Relaxed structures: MgVO3

In MgVO3, one Mg atom in 6 was replaced by Ca, Au or Bi. All runs used one cell of 30 atoms, in which the atoms and the lattice relaxed.

MgVO3 (started in Cmcm), spin-polarized, relaxed in PBE0:
{"group": "C2/c", "cell": {"a": 5.257, "b": 10.076, "c": 5.217, "beta": 90.01}, "sites": [["Mg", "4e", 0, 0.075, 0.75], ["O", "4e", 0, 0.268, 0.75], ["O", "8f", 0.237, 0.5, 0.5], ["V", "4e", 0, 0.4301, 0.75]]}

Ca substituting for Mg in MgVO3 (Cmcm), 1 in 6, spin-polarized, relaxed in HSE06:
30
Lattice="-5.2979 0 5.2393 2.6412 -5.1399 5.2315 2.6412 5.1399 5.2315" pbc="T T T"
O -1.378 -0.009 1.393
Mg -0.035 0.789 2.698
O -1.375 -0.054 3.989
O 1.375 0.118 4.02
V -2.64 0.723 5.25
O -0.005 -2.822 5.301
Mg -0.005 -0.813 5.301
V 2.629 0.723 5.352
Mg 2.663 4.317 5.358
O 2.694 2.357 5.512
O 1.364 -0.054 6.613
O -1.386 0.118 6.582
O -3.913 0.153 6.606
O 2.528 -2.414 7.948
O -2.654 -2.095 7.921
V 2.589 -0.786 7.924
V -2.654 -0.481 7.921
Mg 0.025 0.789 7.904
O 0.103 2.726 7.886
V 0.042 4.354 7.909
O 1.367 -0.009 9.21
O -1.396 0.153 9.236
O 3.837 -0.139 9.28
O -1.198 4.977 9.273
O -0.064 -2.783 10.321
Mg -0.032 -0.823 10.476
V 2.636 0.662 10.533
O -1.469 -0.163 11.8
O 1.435 -0.139 11.785
Ca -0.013 0.906 13.152

Ca substituting for Mg in MgVO3 (Cmcm), 1 in 6, spin-polarized, relaxed in PBEsol:
30
Lattice="-5.272 0 5.2354 2.6274 -5.1681 5.2267 2.6274 5.1681 5.2267" pbc="T T T"
O -1.377 -0.007 1.391
Mg -0.038 0.802 2.698
O -1.374 -0.062 3.986
O 1.37 0.121 4.016
V -2.631 0.726 5.242
O -0.006 -2.826 5.297
Mg -0.006 -0.829 5.297
V 2.619 0.726 5.352
Mg 2.647 4.33 5.355
O 2.685 2.376 5.527
O 1.362 -0.062 6.607
O -1.382 0.121 6.577
O -3.894 0.154 6.6
O -2.642 -2.118 7.914
V 2.585 -0.787 7.919
V -2.642 -0.488 7.914
Mg 0.027 0.802 7.895
O 0.095 2.738 7.868
V 0.031 4.381 7.9
O 2.521 -2.43 7.952
O 1.365 -0.007 9.202
O -1.39 0.154 9.229
O 3.821 -0.132 9.27
O -1.199 4.999 9.263
O -0.07 -2.792 10.293
Mg -0.031 -0.838 10.465
V 2.622 0.671 10.523
O -1.458 -0.169 11.792
O 1.422 -0.132 11.777
Ca -0.014 0.916 13.141

Ca substituting for Mg in MgVO3 (Cmcm), 1 in 6, spin-polarized, relaxed in r2SCAN:
30
Lattice="-5.2914 0 5.2475 2.6357 -5.1544 5.2375 2.6357 5.1544 5.2375" pbc="T T T"
O -1.375 -0.009 1.395
Mg -0.039 0.787 2.703
O -1.372 -0.06 3.994
O 1.369 0.125 4.026
O -0.007 -2.814 5.308
Mg -0.007 -0.814 5.308
V -2.64 0.73 5.251
V 2.626 0.73 5.365
Mg 2.657 4.329 5.367
O 2.697 2.377 5.544
O 1.359 -0.06 6.622
O -1.383 0.125 6.589
O -3.913 0.162 6.615
O -2.652 -2.105 7.932
V 2.585 -0.796 7.936
V -2.652 -0.478 7.932
Mg 0.025 0.787 7.913
O 0.106 2.718 7.887
V 0.037 4.358 7.917
O 2.516 -2.436 7.966
O 1.361 -0.009 9.221
O -1.392 0.162 9.249
O 3.833 -0.142 9.293
O -1.203 4.979 9.286
O -0.075 -2.777 10.31
Mg -0.035 -0.825 10.487
V 2.629 0.669 10.545
O -1.466 -0.175 11.815
O 1.425 -0.142 11.798
Ca -0.017 0.911 13.169

Ca substituting for Mg in MgVO3 (Cmcm), 1 in 6, spin-polarized, relaxed in PBE0:
30
Lattice="-5.2983 0 5.2396 2.6413 -5.1401 5.2317 2.6413 5.1401 5.2317" pbc="T T T"
O -1.378 -0.009 1.393
Mg -0.035 0.789 2.698
O -1.375 -0.054 3.989
O 1.375 0.118 4.02
V -2.64 0.723 5.25
O -0.005 -2.823 5.301
Mg -0.005 -0.813 5.301
V 2.629 0.723 5.353
Mg 2.663 4.317 5.358
O 2.695 2.357 5.513
O 1.364 -0.054 6.613
O -1.386 0.118 6.583
O -3.913 0.153 6.606
O 2.528 -2.413 7.949
O -2.655 -2.095 7.921
V 2.589 -0.786 7.925
V -2.655 -0.481 7.921
Mg 0.025 0.789 7.904
O 0.103 2.727 7.886
V 0.042 4.354 7.91
O 1.367 -0.009 9.21
O -1.396 0.153 9.236
O 3.837 -0.139 9.28
O -1.198 4.977 9.274
O -0.064 -2.783 10.322
Mg -0.032 -0.824 10.476
V 2.636 0.662 10.533
O -1.47 -0.163 11.8
O 1.435 -0.139 11.786
Ca -0.013 0.906 13.153

Au substituting for Mg in MgVO3 (Cmcm), 1 in 6, spin-polarized, relaxed in HSE06:
30
Lattice="-5.3194 0.0283 5.2068 2.6913 -5.1338 5.2116 2.6025 5.0533 5.1767" pbc="T T T"
O -1.364 -0.002 1.358
Mg -0.057 0.803 2.673
O -3.864 -0.13 4.026
O -1.401 -0.013 3.955
O 1.331 0.056 3.991
O 0.023 -2.825 5.274
Mg -0.051 -0.855 5.253
V 2.592 0.654 5.302
V -2.619 0.761 5.253
Mg 2.605 4.249 5.261
O 2.65 2.286 5.35
O 1.332 -0.067 6.594
O -1.429 -0.005 6.554
O -3.936 0.232 6.577
O -3.098 -2.17 7.638
O 2.491 -2.367 7.832
V -2.765 -0.575 7.846
O 0.022 2.67 7.839
V -0.023 4.3 7.805
V 2.628 -0.758 7.86
Mg -0.057 0.731 7.863
Au -2.099 -3.632 8.471
O 1.344 -0.038 9.085
O 3.743 -0.385 9.192
O -1.466 0.007 9.185
V 2.622 0.576 10.443
O 0.181 -2.742 10.453
Mg -0.046 -0.797 10.52
O 1.482 -0.238 11.653
O -1.577 -0.248 11.759

Au substituting for Mg in MgVO3 (Cmcm), 1 in 6, spin-polarized, relaxed in PBEsol:
30
Lattice="-5.3408 0.0167 5.211 2.6581 -5.1189 5.1822 2.6037 5.0689 5.1601" pbc="T T T"
O -1.363 -0.016 1.365
Mg -0.054 0.823 2.668
O -1.416 0.002 3.95
O 1.317 0.014 3.966
Mg -0.072 -0.868 5.241
V -2.648 0.763 5.244
Mg 2.605 4.259 5.223
O -0.002 -2.839 5.266
V 2.569 0.647 5.279
O 2.628 2.296 5.3
O -1.467 -0.014 6.538
O 1.282 -0.023 6.548
O -3.96 0.216 6.56
O -3.111 -2.217 7.595
O 2.467 -2.359 7.82
V 2.567 -0.722 7.836
V -2.794 -0.6 7.828
Mg -0.097 0.747 7.841
O 0.038 2.685 7.835
V -0.016 4.325 7.786
Au -2.121 -3.652 8.451
O -1.517 0.017 9.15
O 1.283 -0.001 9.107
O 3.753 -0.267 9.175
O -1.262 4.9 9.175
O 0.134 -2.711 10.45
V 2.591 0.565 10.399
Mg -0.107 -0.765 10.51
O 1.452 -0.228 11.634
O -1.606 -0.173 11.714

Au substituting for Mg in MgVO3 (Cmcm), 1 in 6, spin-polarized, relaxed in r2SCAN:
30
Lattice="-5.3193 0.0306 5.2163 2.6842 -5.132 5.2115 2.592 5.0508 5.1777" pbc="T T T"
O -1.361 -0.006 1.363
Mg -0.055 0.805 2.678
O -3.865 -0.122 4.027
O -1.401 -0.01 3.961
O 1.323 0.038 3.992
O 0.028 -2.811 5.285
Mg -0.054 -0.85 5.259
V 2.587 0.653 5.303
V -2.618 0.768 5.262
O 2.647 2.298 5.327
Mg 2.602 4.255 5.264
O 1.318 -0.053 6.594
O -1.436 -0.024 6.561
O -3.94 0.234 6.584
O -3.159 -2.207 7.613
O 2.483 -2.379 7.832
O 0.007 2.655 7.847
V -0.034 4.299 7.812
V 2.618 -0.751 7.867
V -2.779 -0.603 7.851
Mg -0.076 0.722 7.87
Au -2.122 -3.625 8.476
O 1.323 -0.039 9.103
O 3.758 -0.365 9.197
O -1.477 -0.009 9.191
V 2.612 0.576 10.443
O 0.195 -2.72 10.473
Mg -0.061 -0.786 10.529
O 1.464 -0.222 11.671
O -1.568 -0.22 11.772

Au substituting for Mg in MgVO3 (Cmcm), 1 in 6, spin-polarized, relaxed in PBE0:
30
Lattice="-5.3189 0.0282 5.2069 2.692 -5.135 5.2127 2.6021 5.0526 5.1764" pbc="T T T"
O -1.364 -0.002 1.359
Mg -0.058 0.803 2.673
O -3.863 -0.13 4.026
O -1.401 -0.014 3.956
O 1.332 0.057 3.991
O 0.024 -2.825 5.275
Mg -0.05 -0.856 5.253
V 2.593 0.653 5.302
V -2.618 0.759 5.253
Mg 2.605 4.248 5.261
O 2.652 2.285 5.35
O 1.333 -0.067 6.594
O -1.429 -0.006 6.555
O -3.935 0.232 6.577
O -3.102 -2.169 7.64
O 2.488 -2.367 7.829
V -2.765 -0.575 7.846
O 0.023 2.67 7.839
V -0.023 4.299 7.805
V 2.629 -0.76 7.859
Mg -0.056 0.73 7.864
Au -2.101 -3.634 8.473
O 1.345 -0.039 9.085
O 3.743 -0.388 9.194
O -1.465 0.005 9.185
V 2.623 0.575 10.445
O 0.181 -2.745 10.453
Mg -0.044 -0.799 10.519
O 1.482 -0.24 11.655
O -1.575 -0.248 11.759

Bi substituting for Mg in MgVO3 (Cmcm), 1 in 6, spin-polarized, relaxed in HSE06:
30
Lattice="-5.2991 -0.2068 5.224 2.4525 -5.0699 5.2325 2.8272 5.2208 5.1948" pbc="T T T"
Mg -0.023 0.657 2.676
O -1.442 -0.099 3.995
O 1.41 -0.026 3.969
O -0.169 -2.889 5.191
V -2.684 0.695 5.239
Mg -0.053 -0.876 5.302
Mg 2.839 4.312 5.305
V 2.57 0.73 5.351
O 2.682 2.365 5.585
O -3.865 -0.163 6.539
O 1.288 -0.083 6.585
O -1.38 0.257 6.559
O 1.449 5.108 6.582
O -1.94 -2.123 7.732
V 0.172 4.395 7.845
O 2.422 -2.479 7.898
V 2.519 -0.851 7.876
V -2.486 -0.584 7.86
Mg 0.034 0.838 7.897
O 0.172 2.77 7.919
O -1.516 -5.18 9.17
O 3.797 -0.245 9.23
O 1.348 -0.023 9.173
O -1.384 0.174 9.221
O -0.269 -2.75 10.365
Mg -0.045 -0.784 10.501
V 2.619 0.675 10.468
O 1.427 -0.073 11.725
O -1.579 -0.379 11.765
Bi -0.26 1.235 13.377

Bi substituting for Mg in MgVO3 (Cmcm), 1 in 6, spin-polarized, relaxed in r2SCAN:
30
Lattice="-5.2789 -0.2233 5.2231 2.4198 -5.038 5.2252 2.8548 5.2504 5.2175" pbc="T T T"
Mg -0.019 0.64 2.672
O -1.439 -0.096 3.992
O 1.408 -0.018 3.978
O -0.182 -2.851 5.166
V -2.68 0.696 5.242
Mg -0.046 -0.857 5.306
V 2.563 0.765 5.364
O 2.7 2.411 5.623
O -3.846 -0.201 6.537
O 1.292 -0.064 6.597
O -1.365 0.258 6.562
O 1.477 5.131 6.598
O -1.875 -2.149 7.762
O 2.432 -2.468 7.906
V 2.529 -0.826 7.893
V -2.457 -0.597 7.873
Mg 0.039 0.858 7.904
O 0.173 2.786 7.943
V 0.192 4.427 7.87
O -1.558 -5.129 9.155
O 3.801 -0.2 9.235
O 1.351 0.002 9.19
O -1.366 0.195 9.232
O -0.292 -2.701 10.385
Mg -0.031 -0.751 10.51
V 2.623 0.729 10.474
Mg -2.404 4.125 10.53
O -1.546 -0.347 11.789
O 1.404 0.013 11.752
Bi -0.275 1.301 13.318

Bi substituting for Mg in MgVO3 (Cmcm), 1 in 6, spin-polarized, relaxed in PBE0:
30
Lattice="-5.2997 -0.2123 5.2237 2.4534 -5.0743 5.238 2.8295 5.2163 5.1909" pbc="T T T"
Mg -0.022 0.654 2.677
O -1.441 -0.104 3.995
O 1.412 -0.035 3.968
O -0.165 -2.895 5.188
V -2.683 0.69 5.238
Mg -0.053 -0.882 5.303
Mg 2.841 4.304 5.303
V 2.57 0.721 5.352
O 2.678 2.357 5.584
O -3.865 -0.167 6.539
O 1.288 -0.091 6.586
O -1.38 0.258 6.559
O 1.451 5.103 6.578
O -1.934 -2.126 7.715
V 0.174 4.388 7.84
O 2.423 -2.486 7.904
V 2.521 -0.858 7.877
V -2.484 -0.59 7.857
Mg 0.036 0.83 7.899
O 0.178 2.762 7.914
O -1.514 -5.193 9.177
O 3.799 -0.249 9.232
O 1.35 -0.03 9.176
O -1.384 0.165 9.221
O -0.268 -2.759 10.365
Mg -0.044 -0.792 10.506
V 2.62 0.665 10.47
O 1.427 -0.081 11.731
O -1.582 -0.399 11.762
Bi -0.253 1.23 13.399
